Relaxed structures: RuPt

One point defect at a time was put into RuPt: Pt vacancy; Ru-on-Pt antisite. The perfect cell has 36 atoms. Its lattice was held, and the atoms relaxed.

A neutral Pt vacancy in RuPt (P-6m2), 36-atom cell, relaxed in r2SCAN (VASP):
{"group": "P-6m2", "cell": {"a": 8.268, "c": 8.799}, "sites": [["Pt", "1b", 0, 0, 0.5], ["Pt", "1c", "1/3", "2/3", 0], ["Pt", "1d", "1/3", "2/3", 0.5], ["Pt", "1e", "2/3", "1/3", 0], ["Pt", "1f", "2/3", "1/3", 0.5], ["Pt", "6l", 0.0009, 0.3224, 0], ["Pt", "6m", 0.3332, 0.0008, 0.5], ["Ru", "6n", 0.2146, 0.1073, 0.248], ["Ru", "6n", 0.2214, 0.4428, 0.2493], ["Ru", "6n", 0.5558, 0.1117, 0.2466]]}

A neutral Pt vacancy in RuPt (P-6m2), 36-atom cell, relaxed in PBEsol (VASP):
{"group": "P-6m2", "cell": {"a": 8.214, "c": 8.749}, "sites": [["Pt", "1b", 0, 0, 0.5], ["Pt", "1c", "1/3", "2/3", 0], ["Pt", "1d", "1/3", "2/3", 0.5], ["Pt", "1e", "2/3", "1/3", 0], ["Pt", "1f", "2/3", "1/3", 0.5], ["Pt", "6l", 0.0008, 0.3233, 0], ["Pt", "6m", 0.3332, 0.0008, 0.5], ["Ru", "6n", 0.2154, 0.1077, 0.2479], ["Ru", "6n", 0.2212, 0.4425, 0.2493], ["Ru", "6n", 0.5557, 0.1114, 0.2468]]}

A neutral Ru-on-Pt antisite in RuPt (P-6m2), 36-atom cell, relaxed in r2SCAN (VASP):
{"group": "P-6m2", "cell": {"a": 8.268, "c": 8.799}, "sites": [["Pt", "1b", 0, 0, 0.5], ["Pt", "1c", "1/3", "2/3", 0], ["Pt", "1d", "1/3", "2/3", 0.5], ["Pt", "1e", "2/3", "1/3", 0], ["Pt", "1f", "2/3", "1/3", 0.5], ["Pt", "6l", 0, 0.3309, 0], ["Pt", "6m", 0.3336, 0.0006, 0.5], ["Ru", "1a", 0, 0, 0], ["Ru", "6n", 0.2203, 0.1101, 0.2459], ["Ru", "6n", 0.2223, 0.4445, 0.2498], ["Ru", "6n", 0.5553, 0.1106, 0.2498]]}

A neutral Ru-on-Pt antisite in RuPt (P-6m2), 36-atom cell, relaxed in PBEsol (VASP):
{"group": "P-6m2", "cell": {"a": 8.214, "c": 8.749}, "sites": [["Pt", "1b", 0, 0, 0.5], ["Pt", "1c", "1/3", "2/3", 0], ["Pt", "1d", "1/3", "2/3", 0.5], ["Pt", "1e", "2/3", "1/3", 0], ["Pt", "1f", "2/3", "1/3", 0.5], ["Pt", "6l", 0.331, 0, 0], ["Pt", "6m", 0.3335, 0.0005, 0.5], ["Ru", "1a", 0, 0, 0], ["Ru", "6n", 0.2205, 0.1103, 0.2463], ["Ru", "6n", 0.2222, 0.4445, 0.2498], ["Ru", "6n", 0.5553, 0.1107, 0.2498]]}
